Relaxed structures: Al3InGa2N6

In Al3InGa2N6, one Al atom in 9 (site 2 of 3) was replaced by Mn or Fe. All runs used one cell of 36 atoms, in which the atoms and the lattice relaxed.

Mn substituting for Al (site 2 of 3) in Al3InGa2N6 (P1), 1 in 9, spin-polarized, relaxed in PBE:
36
Lattice="0.0007 5.6299 5.2181 4.8713 2.8075 -5.2094 -4.8594 2.7998 -5.2024" pbc="T T T"
N -1.49 4.798 -8.516
N 3.196 3.715 -5.913
N -1.661 6.524 -5.892
N 0.01 3.795 -5.841
N -0.065 9.363 -5.828
N -3.194 3.799 -5.626
N 1.679 6.523 -5.65
Al 1.637 4.636 -5.214
Al -1.57 4.726 -5.208
Ga -0.041 7.493 -5.209
N 1.667 4.508 -3.314
N -1.472 4.8 -3.313
N -3.193 7.304 -3.285
N 1.663 10.141 -3.309
N -0.159 1.925 -3.244
N 4.694 4.734 -3.248
N -0.152 7.544 -3.243
Al 3.233 3.739 -2.61
In -3.223 3.76 -2.633
Ga 0.013 3.757 -2.604
Al -1.606 6.538 -2.605
In 1.645 6.546 -2.615
Ga -0.01 9.374 -2.609
N -1.578 6.488 -0.699
N 0.006 3.799 -0.619
N 1.671 6.53 -0.422
Ga -0.058 1.905 -0.004
Al 1.634 4.639 0.007
Al -1.578 4.711 -0.002
Mn -3.236 7.466 0
Ga -0.034 7.508 0.002
Al 3.267 7.526 0.004
N -1.489 4.807 1.899
Ga -0.006 3.755 2.603
Al -1.613 6.547 2.589
In 1.637 6.552 2.591

Fe substituting for Al (site 2 of 3) in Al3InGa2N6 (P1), 1 in 9, spin-polarized, relaxed in PBE:
36
Lattice="0.0045 5.6061 5.2301 4.8551 2.8072 -5.2304 -4.8576 2.8035 -5.2348" pbc="T T T"
N -1.489 4.796 -8.565
N 3.192 3.711 -5.924
N -0.004 3.79 -5.859
N -1.664 6.52 -5.936
N -0.051 9.369 -5.889
N -3.198 3.777 -5.691
N 1.665 6.519 -5.678
Al 1.626 4.631 -5.239
Al -1.582 4.718 -5.239
Ga -0.046 7.488 -5.239
N -0.169 1.922 -3.262
N 1.659 4.501 -3.335
N 4.688 4.724 -3.269
N -1.484 4.793 -3.341
N -3.196 7.296 -3.338
N -0.162 7.532 -3.272
N 1.659 10.105 -3.289
In -3.223 3.742 -2.644
Al 3.225 3.732 -2.628
Ga 0.003 3.754 -2.625
Al -1.621 6.532 -2.641
In 1.634 6.538 -2.637
Ga -0.008 9.355 -2.618
N -1.604 6.486 -0.724
N 0 3.793 -0.635
N 1.664 6.517 -0.441
Ga -0.054 1.896 -0.006
Al 1.628 4.628 -0.007
Al -1.583 4.7 -0.005
Fe -3.225 7.432 -0.016
Ga -0.039 7.493 0
Al 3.265 7.51 0
N -1.486 4.795 1.894
Ga 0 3.747 2.594
Al -1.616 6.527 2.611
In 1.634 6.531 2.586
